Relaxed structures: IrMn

Shear strain was applied to IrMn between [110] and [001]. The strain is the decrease of the right angle between them, in hundredths of a radian. Only the atoms relaxed in the strained cells.

IrMn (P4/mmm), spin-polarized, relaxed in PBEsol (VASP):
{"group": "P4/mmm", "cell": {"a": 2.66, "c": 3.579}, "sites": [["Ir", "1d", 0.5, 0.5, 0.5], ["Mn", "1a", 0, 0, 0]]}

IrMn (P4/mmm), spin-polarized, relaxed in rVV10 (our DFT code):
{"group": "P4/mmm", "cell": {"a": 2.72, "c": 3.633}, "sites": [["Ir", "1d", 0.5, 0.5, 0.5], ["Mn", "1a", 0, 0, 0]]}

IrMn (P4/mmm), spin-polarized, relaxed in BEEF-vdW (VASP):
{"group": "P4/mmm", "cell": {"a": 2.731, "c": 3.606}, "sites": [["Ir", "1d", 0.5, 0.5, 0.5], ["Mn", "1a", 0, 0, 0]]}

IrMn (P4/mmm), +1.2% shear strain between [110] and [001], spin-polarized, relaxed in PBEsol (VASP):
{"group": "C2/m", "cell": {"a": 3.762, "b": 3.762, "c": 3.58, "beta": 90.69}, "sites": [["Ir", "2d", 0, 0.5, 0.5], ["Mn", "2a", 0, 0, 0]]}

IrMn (P4/mmm), +1.2% shear strain between [110] and [001], spin-polarized, relaxed in rVV10 (our DFT code):
{"group": "C2/m", "cell": {"a": 3.847, "b": 3.847, "c": 3.633, "beta": 90.69}, "sites": [["Ir", "2d", 0, 0.5, 0.5], ["Mn", "2a", 0, 0, 0]]}

IrMn (P4/mmm), +1.2% shear strain between [110] and [001], spin-polarized, relaxed in BEEF-vdW (VASP):
{"group": "C2/m", "cell": {"a": 3.862, "b": 3.862, "c": 3.606, "beta": 90.69}, "sites": [["Ir", "2d", 0, 0.5, 0.5], ["Mn", "2a", 0, 0, 0]]}

IrMn (P4/mmm), +1.2% shear strain between [110] and [001], spin-polarized, relaxed in r2SCAN (our DFT code):
{"group": "C2/m", "cell": {"a": 3.904, "b": 3.904, "c": 3.589, "beta": 90.69}, "sites": [["Ir", "2d", 0, 0.5, 0.5], ["Mn", "2a", 0, 0, 0]]}

IrMn (P4/mmm), +1.2% shear strain between [110] and [001], spin-polarized, relaxed in HSE06 (our DFT code) (doubtful):
{"group": "C2/m", "cell": {"a": 3.954, "b": 3.954, "c": 3.706, "beta": 90.69}, "sites": [["Ir", "2d", 0, 0.5, 0.5], ["Mn", "2a", 0, 0, 0]]}

IrMn (P4/mmm), +2.4% shear strain between [110] and [001], spin-polarized, relaxed in PBEsol (VASP):
{"group": "C2/m", "cell": {"a": 3.762, "b": 3.762, "c": 3.58, "beta": 91.38}, "sites": [["Ir", "2d", 0, 0.5, 0.5], ["Mn", "2a", 0, 0, 0]]}

IrMn (P4/mmm), +2.4% shear strain between [110] and [001], spin-polarized, relaxed in rVV10 (our DFT code):
{"group": "C2/m", "cell": {"a": 3.848, "b": 3.847, "c": 3.634, "beta": 91.38}, "sites": [["Ir", "2d", 0, 0.5, 0.5], ["Mn", "2a", 0, 0, 0]]}

IrMn (P4/mmm), +2.4% shear strain between [110] and [001], spin-polarized, relaxed in BEEF-vdW (VASP):
{"group": "C2/m", "cell": {"a": 3.862, "b": 3.862, "c": 3.606, "beta": 91.38}, "sites": [["Ir", "2d", 0, 0.5, 0.5], ["Mn", "2a", 0, 0, 0]]}

IrMn (P4/mmm), +2.4% shear strain between [110] and [001], spin-polarized, relaxed in r2SCAN (our DFT code):
{"group": "C2/m", "cell": {"a": 3.904, "b": 3.904, "c": 3.589, "beta": 91.38}, "sites": [["Ir", "2d", 0, 0.5, 0.5], ["Mn", "2a", 0, 0, 0]]}

IrMn (P4/mmm), +2.4% shear strain between [110] and [001], spin-polarized, relaxed in HSE06 (our DFT code) (doubtful):
{"group": "C2/m", "cell": {"a": 3.954, "b": 3.954, "c": 3.706, "beta": 91.38}, "sites": [["Ir", "2d", 0, 0.5, 0.5], ["Mn", "2a", 0, 0, 0]]}

IrMn (P4/mmm), +3.6% shear strain between [110] and [001], spin-polarized, relaxed in PBEsol (VASP):
{"group": "C2/m", "cell": {"a": 3.763, "b": 3.762, "c": 3.58, "beta": 92.06}, "sites": [["Ir", "2d", 0, 0.5, 0.5], ["Mn", "2a", 0, 0, 0]]}

IrMn (P4/mmm), +3.6% shear strain between [110] and [001], spin-polarized, relaxed in rVV10 (our DFT code):
{"group": "C2/m", "cell": {"a": 3.848, "b": 3.847, "c": 3.634, "beta": 92.06}, "sites": [["Ir", "2d", 0, 0.5, 0.5], ["Mn", "2a", 0, 0, 0]]}

IrMn (P4/mmm), +3.6% shear strain between [110] and [001], spin-polarized, relaxed in BEEF-vdW (VASP):
{"group": "C2/m", "cell": {"a": 3.863, "b": 3.862, "c": 3.607, "beta": 92.06}, "sites": [["Ir", "2d", 0, 0.5, 0.5], ["Mn", "2a", 0, 0, 0]]}
